Relaxed structures: HfNbAlC

One point defect at a time was put into HfNbAlC: C vacancy (next to 6 Nb); Al vacancy; Hf vacancy. The perfect cell has 32 atoms. Its lattice was held, and the atoms relaxed.

A neutral C vacancy (next to 6 Nb) in HfNbAlC (P-3m1), 32-atom cell, relaxed in r2SCAN (VASP):
{"group": "P-3m1", "cell": {"a": 6.365, "c": 14.121}, "sites": [["Al", "2d", "1/3", "2/3", 0.2578], ["Al", "6i", 0.1649, 0.3298, 0.743], ["C", "1a", 0, 0, 0], ["C", "3e", 0, 0.5, 0], ["C", "3f", 0, 0.5, 0.5], ["Hf", "2d", "1/3", "2/3", 0.9098], ["Hf", "6i", 0.1666, 0.3332, 0.0907], ["Nb", "2d", "1/3", "2/3", 0.5854], ["Nb", "6i", 0.1681, 0.3363, 0.4133]]}

A neutral C vacancy (next to 6 Nb) in HfNbAlC (P-3m1), 32-atom cell, relaxed in PBE (VASP):
{"group": "P-3m1", "cell": {"a": 6.395, "c": 14.147}, "sites": [["Al", "2d", "1/3", "2/3", 0.2584], ["Al", "6i", 0.1648, 0.3295, 0.7424], ["C", "1a", 0, 0, 0], ["C", "3e", 0, 0.5, 0], ["C", "3f", 0, 0.5, 0.5], ["Hf", "2d", "1/3", "2/3", 0.9097], ["Hf", "6i", 0.1666, 0.3332, 0.0907], ["Nb", "2d", "1/3", "2/3", 0.5846], ["Nb", "6i", 0.1682, 0.3364, 0.4141]]}

A neutral Al vacancy in HfNbAlC (P-3m1), 32-atom cell, relaxed in PBE (VASP):
{"group": "P3m1", "cell": {"a": 6.395, "c": 14.147}, "sites": [["Al", "1c", "2/3", "1/3", 0.2583], ["Al", "3d", 0.002, 0.501, 0.7418], ["Al", "3d", 0.1658, 0.3317, 0.2574], ["C", "1b", "1/3", "2/3", 0.5062], ["C", "1b", "1/3", "2/3", 0.9977], ["C", "3d", 0.3333, 0.1667, 0.9977], ["C", "3d", 0.3353, 0.1677, 0.5014], ["Hf", "1a", 0, 0, 0.0884], ["Hf", "1c", "2/3", "1/3", 0.9077], ["Hf", "3d", 0.1678, 0.3356, 0.9082], ["Hf", "3d", 0.5004, 0.0007, 0.0891], ["Nb", "1a", 0, 0, 0.4168], ["Nb", "1c", "2/3", "1/3", 0.5869], ["Nb", "3d", 0.0008, 0.5004, 0.4169], ["Nb", "3d", 0.1642, 0.3285, 0.5861]]}

A neutral Hf vacancy in HfNbAlC (P-3m1), 32-atom cell, relaxed in r2SCAN (VASP):
{"group": "P3m1", "cell": {"a": 6.365, "c": 14.121}, "sites": [["Al", "1b", "1/3", "2/3", 0.2553], ["Al", "1c", "2/3", "1/3", 0.7426], ["Al", "3d", 0.1743, 0.3487, 0.7449], ["Al", "3d", 0.323, 0.1615, 0.2566], ["C", "1a", 0, 0, 0.5], ["C", "1a", 0, 0, 0.9972], ["C", "3d", 0.5006, 0.0011, 0.4997], ["C", "3d", 0.5065, 0.0129, 0.004], ["Hf", "1c", "2/3", "1/3", 0.0945], ["Hf", "3d", 0.1699, 0.3398, 0.0858], ["Hf", "3d", 0.3379, 0.1689, 0.9107], ["Nb", "1b", "1/3", "2/3", 0.5837], ["Nb", "1c", "2/3", "1/3", 0.4133], ["Nb", "3d", 0.1664, 0.3328, 0.4141], ["Nb", "3d", 0.3333, 0.1666, 0.5855]]}

A neutral Hf vacancy in HfNbAlC (P-3m1), 32-atom cell, relaxed in PBE (VASP):
{"group": "P3m1", "cell": {"a": 6.395, "c": 14.147}, "sites": [["Al", "1a", 0, 0, 0.2557], ["Al", "1b", "1/3", "2/3", 0.7422], ["Al", "3d", 0.3184, 0.1592, 0.7442], ["Al", "3d", 0.5047, 0.0094, 0.2571], ["C", "1c", "2/3", "1/3", 0.4999], ["C", "1c", "2/3", "1/3", 0.9976], ["C", "3d", 0.1672, 0.3344, 0.4996], ["C", "3d", 0.1729, 0.3457, 0.0037], ["Hf", "1b", "1/3", "2/3", 0.0946], ["Hf", "3d", 0.0044, 0.5022, 0.9109], ["Hf", "3d", 0.3268, 0.1634, 0.086], ["Nb", "1a", 0, 0, 0.5829], ["Nb", "1b", "1/3", "2/3", 0.4141], ["Nb", "3d", 0.0001, 0.5, 0.5846], ["Nb", "3d", 0.3339, 0.1669, 0.4149]]}
